Relaxed structures: Ta5Si3

One point defect at a time was put into Ta5Si3: Si vacancy; Ta vacancy (8-fold site); N interstitial. The perfect cell has 32 atoms. Its lattice was held, and the atoms relaxed.

Ta5Si3 (P63/mcm), relaxed in r2SCAN (VASP):
{"group": "P6_3/mcm", "cell": {"a": 7.497, "c": 5.242}, "sites": [["Si", "6g", 0, 0.3956, 0.75], ["Ta", "4d", "1/3", "2/3", 0], ["Ta", "6g", 0, 0.2459, 0.25]]}

A neutral Si vacancy in Ta5Si3 (P63/mcm), 32-atom cell, relaxed in r2SCAN (VASP):
{"group": "Amm2", "cell": {"a": 10.484, "b": 12.985, "c": 7.497}, "sites": [["Si", "2b", 0.5, 0, 0.3983], ["Si", "4c", 0.2494, 0, 0.6044], ["Si", "4d", 0, 0.1984, 0.8033], ["Si", "4e", 0.5, 0.1957, 0.8063], ["Si", "8f", 0.2452, 0.2, 0.2001], ["Ta", "2a", 0, 0, 0.7353], ["Ta", "2b", 0.5, 0, 0.7543], ["Ta", "4c", 0.2692, 0, 0.2197], ["Ta", "4d", 0, 0.12, 0.1259], ["Ta", "4e", 0.5, 0.1293, 0.1317], ["Ta", "8f", 0.1238, 0.1609, 0.4982], ["Ta", "8f", 0.2462, 0.1203, 0.8844], ["Ta", "8f", 0.3747, 0.1667, 0.5008]]}

A neutral Ta vacancy (8-fold site) in Ta5Si3 (P63/mcm), 32-atom cell, relaxed in r2SCAN (VASP):
{"group": "P312", "cell": {"a": 7.497, "c": 10.484}, "sites": [["Si", "6l", 0.3959, 0.0028, 0.3754], ["Si", "6l", 0.4045, 0.0072, 0.8818], ["Ta", "1c", "1/3", "2/3", 0], ["Ta", "1d", "1/3", "2/3", 0.5], ["Ta", "1f", "2/3", "1/3", 0.5], ["Ta", "2h", "1/3", "2/3", 0.2503], ["Ta", "2i", "2/3", "1/3", 0.2391], ["Ta", "6l", 0.0017, 0.2367, 0.1326], ["Ta", "6l", 0.0028, 0.2522, 0.6277]]}

A neutral N interstitial in Ta5Si3 (P63/mcm), 32-atom cell, relaxed in r2SCAN (VASP):
{"group": "P-31m", "cell": {"a": 7.497, "c": 10.484}, "sites": [["N", "1a", 0, 0, 0], ["Si", "6k", 0, 0.3959, 0.6223], ["Si", "6k", 0, 0.401, 0.1307], ["Ta", "2c", "1/3", "2/3", 0], ["Ta", "2d", "1/3", "2/3", 0.5], ["Ta", "4h", "1/3", "2/3", 0.251], ["Ta", "6k", 0, 0.2407, 0.8784], ["Ta", "6k", 0, 0.2457, 0.3725]]}

A neutral N interstitial in Ta5Si3 (P63/mcm), 32-atom cell, relaxed in PBEsol (VASP):
{"group": "P-31m", "cell": {"a": 7.467, "c": 10.445}, "sites": [["N", "1a", 0, 0, 0], ["Si", "6k", 0, 0.3962, 0.6224], ["Si", "6k", 0, 0.4011, 0.1304], ["Ta", "2c", "1/3", "2/3", 0], ["Ta", "2d", "1/3", "2/3", 0.5], ["Ta", "4h", "1/3", "2/3", 0.2509], ["Ta", "6k", 0, 0.24, 0.8785], ["Ta", "6k", 0, 0.2448, 0.3727]]}
